Relaxed structures: VPt6Pd

In VPt6Pd, a fraction x of the V atoms was replaced by Mo. Every composition used one cell of 16 atoms with 2 of these sites, and the atoms and the lattice relaxed.

VPt6Pd (P4/mmm), relaxed in r2SCAN:
{"group": "P4/mmm", "cell": {"a": 3.903, "c": 7.81}, "sites": [["Pd", "1b", 0, 0, 0.5], ["Pt", "1c", 0.5, 0.5, 0], ["Pt", "1d", 0.5, 0.5, 0.5], ["Pt", "4i", 0, 0.5, 0.2392], ["V", "1a", 0, 0, 0]]}

VPt6Pd (P4/mmm), relaxed in HSE12s:
{"group": "P4/mmm", "cell": {"a": 3.889, "c": 7.748}, "sites": [["Pd", "1b", 0, 0, 0.5], ["Pt", "1c", 0.5, 0.5, 0], ["Pt", "1d", 0.5, 0.5, 0.5], ["Pt", "4i", 0, 0.5, 0.2366], ["V", "1a", 0, 0, 0]]}

VPt6Pd (P4/mmm), relaxed in HSE06:
{"group": "P4/mmm", "cell": {"a": 3.889, "c": 7.79}, "sites": [["Pd", "1b", 0, 0, 0.5], ["Pt", "1c", 0.5, 0.5, 0], ["Pt", "1d", 0.5, 0.5, 0.5], ["Pt", "4i", 0, 0.5, 0.2373], ["V", "1a", 0, 0, 0]]}

VMoPt12Pd2 (I4/mmm), relaxed in PBEsol:
{"group": "I4/mmm", "cell": {"a": 5.507, "c": 15.58}, "sites": [["Mo", "2a", 0, 0, 0], ["Pd", "4e", 0, 0, 0.2496], ["Pt", "4c", 0, 0.5, 0], ["Pt", "4d", 0, 0.5, 0.25], ["Pt", "16m", 0.2488, 0.2488, 0.379], ["V", "2b", 0, 0, 0.5]]}

VMoPt12Pd2 (I4/mmm), relaxed in HSE12s:
{"group": "I4/mmm", "cell": {"a": 5.507, "c": 15.613}, "sites": [["Mo", "2a", 0, 0, 0], ["Pd", "4e", 0, 0, 0.2493], ["Pt", "4c", 0, 0.5, 0], ["Pt", "4d", 0, 0.5, 0.25], ["Pt", "16m", 0.2488, 0.2488, 0.3807], ["V", "2b", 0, 0, 0.5]]}

VMoPt12Pd2 (I4/mmm), relaxed in HSE06:
{"group": "I4/mmm", "cell": {"a": 5.513, "c": 15.665}, "sites": [["Mo", "2a", 0, 0, 0], ["Pd", "4e", 0, 0, 0.2495], ["Pt", "4c", 0, 0.5, 0], ["Pt", "4d", 0, 0.5, 0.25], ["Pt", "16m", 0.2489, 0.2489, 0.3804], ["V", "2b", 0, 0, 0.5]]}

MoPt6Pd (P4/mmm), relaxed in r2SCAN:
{"group": "P4/mmm", "cell": {"a": 3.936, "c": 7.838}, "sites": [["Mo", "1a", 0, 0, 0], ["Pd", "1b", 0, 0, 0.5], ["Pt", "1c", 0.5, 0.5, 0], ["Pt", "1d", 0.5, 0.5, 0.5], ["Pt", "4i", 0, 0.5, 0.2427]]}

MoPt6Pd (P4/mmm), relaxed in PBEsol:
{"group": "P4/mmm", "cell": {"a": 3.91, "c": 7.8}, "sites": [["Mo", "1a", 0, 0, 0], ["Pd", "1b", 0, 0, 0.5], ["Pt", "1c", 0.5, 0.5, 0], ["Pt", "1d", 0.5, 0.5, 0.5], ["Pt", "4i", 0, 0.5, 0.2435]]}

MoPt6Pd (P4/mmm), relaxed in HSE12s:
{"group": "P4/mmm", "cell": {"a": 3.914, "c": 7.8}, "sites": [["Mo", "1a", 0, 0, 0], ["Pd", "1b", 0, 0, 0.5], ["Pt", "1c", 0.5, 0.5, 0], ["Pt", "1d", 0.5, 0.5, 0.5], ["Pt", "4i", 0, 0.5, 0.2405]]}

MoPt6Pd (P4/mmm), relaxed in HSE06:
{"group": "P4/mmm", "cell": {"a": 3.922, "c": 7.811}, "sites": [["Mo", "1a", 0, 0, 0], ["Pd", "1b", 0, 0, 0.5], ["Pt", "1c", 0.5, 0.5, 0], ["Pt", "1d", 0.5, 0.5, 0.5], ["Pt", "4i", 0, 0.5, 0.241]]}
